Relaxed structures: W2Mo2STe7

In W2Mo2STe7, one W atom in 6 (next to 6 Te) was replaced by Cr, Nb or Sn. All runs used one cell of 36 atoms, in which the atoms and the lattice relaxed.

W2Mo2STe7 (P3m1), relaxed in rVV10:
{"group": "P3m1", "cell": {"a": 3.544, "c": 28.081}, "sites": [["Mo", "1c", "2/3", "1/3", 0.1287], ["Mo", "1c", "2/3", "1/3", 0.6177], ["S", "1c", "2/3", "1/3", 0.4371], ["Te", "1b", "1/3", "2/3", 0.0629], ["Te", "1b", "1/3", "2/3", 0.1943], ["Te", "1b", "1/3", "2/3", 0.5519], ["Te", "1b", "1/3", "2/3", 0.6833], ["Te", "1c", "2/3", "1/3", 0.3189], ["Te", "1c", "2/3", "1/3", 0.8072], ["Te", "1c", "2/3", "1/3", 0.9391], ["W", "1b", "1/3", "2/3", 0.3857], ["W", "1b", "1/3", "2/3", 0.8732]]}

Cr substituting for W (next to 6 Te) in W2Mo2STe7 (P3m1), 1 in 6, relaxed in r2SCAN+rVV10:
{"group": "P31m", "cell": {"a": 6.034, "c": 27.946}, "sites": [["Cr", "1a", 0, 0, 0.8733], ["Mo", "3c", 0, 0.6659, 0.6188], ["Mo", "3c", 0, 0.666, 0.1277], ["S", "3c", 0, 0.6667, 0.4365], ["Te", "1a", 0, 0, 0.0629], ["Te", "1a", 0, 0, 0.1925], ["Te", "1a", 0, 0, 0.5539], ["Te", "1a", 0, 0, 0.6835], ["Te", "2b", "1/3", "2/3", 0.0625], ["Te", "2b", "1/3", "2/3", 0.1927], ["Te", "2b", "1/3", "2/3", 0.5537], ["Te", "2b", "1/3", "2/3", 0.6839], ["Te", "3c", 0, 0.6667, 0.3193], ["Te", "3c", 0, 0.6768, 0.9366], ["Te", "3c", 0, 0.677, 0.8097], ["W", "1a", 0, 0, 0.3853], ["W", "2b", "1/3", "2/3", 0.3853], ["W", "2b", "1/3", "2/3", 0.8732]]}

Cr substituting for W (next to 6 Te) in W2Mo2STe7 (P3m1), 1 in 6, relaxed in rVV10:
{"group": "P31m", "cell": {"a": 6.133, "c": 28.016}, "sites": [["Cr", "1a", 0, 0, 0.8733], ["Mo", "3c", 0, 0.6657, 0.6184], ["Mo", "3c", 0, 0.6658, 0.128], ["S", "3c", 0, 0.6667, 0.4373], ["Te", "1a", 0, 0, 0.0623], ["Te", "1a", 0, 0, 0.1937], ["Te", "1a", 0, 0, 0.5526], ["Te", "1a", 0, 0, 0.6839], ["Te", "2b", "1/3", "2/3", 0.0618], ["Te", "2b", "1/3", "2/3", 0.1939], ["Te", "2b", "1/3", "2/3", 0.5524], ["Te", "2b", "1/3", "2/3", 0.6844], ["Te", "3c", 0, 0.6667, 0.3187], ["Te", "3c", 0, 0.6766, 0.9376], ["Te", "3c", 0, 0.6767, 0.8086], ["W", "1a", 0, 0, 0.3857], ["W", "2b", "1/3", "2/3", 0.3857], ["W", "2b", "1/3", "2/3", 0.8731]]}

Nb substituting for W (next to 6 Te) in W2Mo2STe7 (P3m1), 1 in 6, relaxed in r2SCAN+rVV10:
{"group": "P31m", "cell": {"a": 6.066, "c": 27.867}, "sites": [["Mo", "3c", 0, 0.667, 0.1287], ["Mo", "3c", 0, 0.667, 0.6176], ["Nb", "1a", 0, 0, 0.8731], ["S", "3c", 0, 0.6667, 0.4366], ["Te", "1a", 0, 0, 0.0635], ["Te", "1a", 0, 0, 0.1935], ["Te", "1a", 0, 0, 0.5527], ["Te", "1a", 0, 0, 0.6827], ["Te", "2b", "1/3", "2/3", 0.0636], ["Te", "2b", "1/3", "2/3", 0.1934], ["Te", "2b", "1/3", "2/3", 0.5528], ["Te", "2b", "1/3", "2/3", 0.6825], ["Te", "3c", 0, 0.6613, 0.939], ["Te", "3c", 0, 0.6613, 0.8071], ["Te", "3c", 0, 0.6667, 0.3197], ["W", "1a", 0, 0, 0.3857], ["W", "2b", "1/3", "2/3", 0.3857], ["W", "2b", "1/3", "2/3", 0.8731]]}

Nb substituting for W (next to 6 Te) in W2Mo2STe7 (P3m1), 1 in 6, relaxed in rVV10:
{"group": "P31m", "cell": {"a": 6.16, "c": 27.979}, "sites": [["Mo", "3c", 0, 0.6667, 0.129], ["Mo", "3c", 0, 0.6669, 0.6173], ["Nb", "1a", 0, 0, 0.8731], ["S", "3c", 0, 0.6667, 0.4373], ["Te", "1a", 0, 0, 0.0629], ["Te", "1a", 0, 0, 0.1945], ["Te", "1a", 0, 0, 0.5515], ["Te", "1a", 0, 0, 0.6832], ["Te", "2b", "1/3", "2/3", 0.063], ["Te", "2b", "1/3", "2/3", 0.1946], ["Te", "2b", "1/3", "2/3", 0.5516], ["Te", "2b", "1/3", "2/3", 0.683], ["Te", "3c", 0, 0.6617, 0.9399], ["Te", "3c", 0, 0.6618, 0.8063], ["Te", "3c", 0, 0.6667, 0.319], ["W", "1a", 0, 0, 0.3861], ["W", "2b", "1/3", "2/3", 0.386], ["W", "2b", "1/3", "2/3", 0.8731]]}

Sn substituting for W (next to 6 Te) in W2Mo2STe7 (P3m1), 1 in 6, spin-polarized, relaxed in r2SCAN+rVV10:
{"group": "P31m", "cell": {"a": 6.123, "c": 27.899}, "sites": [["Mo", "3c", 0, 0.667, 0.1299], ["Mo", "3c", 0, 0.6673, 0.6164], ["S", "3c", 0, 0.6666, 0.4361], ["Sn", "1a", 0, 0, 0.8729], ["Te", "1a", 0, 0, 0.0651], ["Te", "1a", 0, 0, 0.1942], ["Te", "1a", 0, 0, 0.5519], ["Te", "1a", 0, 0, 0.6811], ["Te", "2b", "1/3", "2/3", 0.0655], ["Te", "2b", "1/3", "2/3", 0.1941], ["Te", "2b", "1/3", "2/3", 0.5521], ["Te", "2b", "1/3", "2/3", 0.6806], ["Te", "3c", 0, 0.6359, 0.8052], ["Te", "3c", 0, 0.6367, 0.941], ["Te", "3c", 0, 0.6665, 0.3203], ["W", "1a", 0, 0, 0.3857], ["W", "2b", "1/3", "2/3", 0.3858], ["W", "2b", "1/3", "2/3", 0.8731]]}

Sn substituting for W (next to 6 Te) in W2Mo2STe7 (P3m1), 1 in 6, spin-polarized, relaxed in rVV10:
{"group": "P31m", "cell": {"a": 6.23, "c": 27.957}, "sites": [["Mo", "3c", 0, 0.6672, 0.1301], ["Mo", "3c", 0, 0.6674, 0.6161], ["S", "3c", 0, 0.6667, 0.4368], ["Sn", "1a", 0, 0, 0.8728], ["Te", "1a", 0, 0, 0.0644], ["Te", "1a", 0, 0, 0.1954], ["Te", "1a", 0, 0, 0.5507], ["Te", "1a", 0, 0, 0.6817], ["Te", "2b", "1/3", "2/3", 0.0649], ["Te", "2b", "1/3", "2/3", 0.1953], ["Te", "2b", "1/3", "2/3", 0.5508], ["Te", "2b", "1/3", "2/3", 0.6811], ["Te", "3c", 0, 0.6338, 0.8039], ["Te", "3c", 0, 0.6346, 0.9422], ["Te", "3c", 0, 0.6667, 0.3197], ["W", "1a", 0, 0, 0.3861], ["W", "2b", "1/3", "2/3", 0.3861], ["W", "2b", "1/3", "2/3", 0.8731]]}
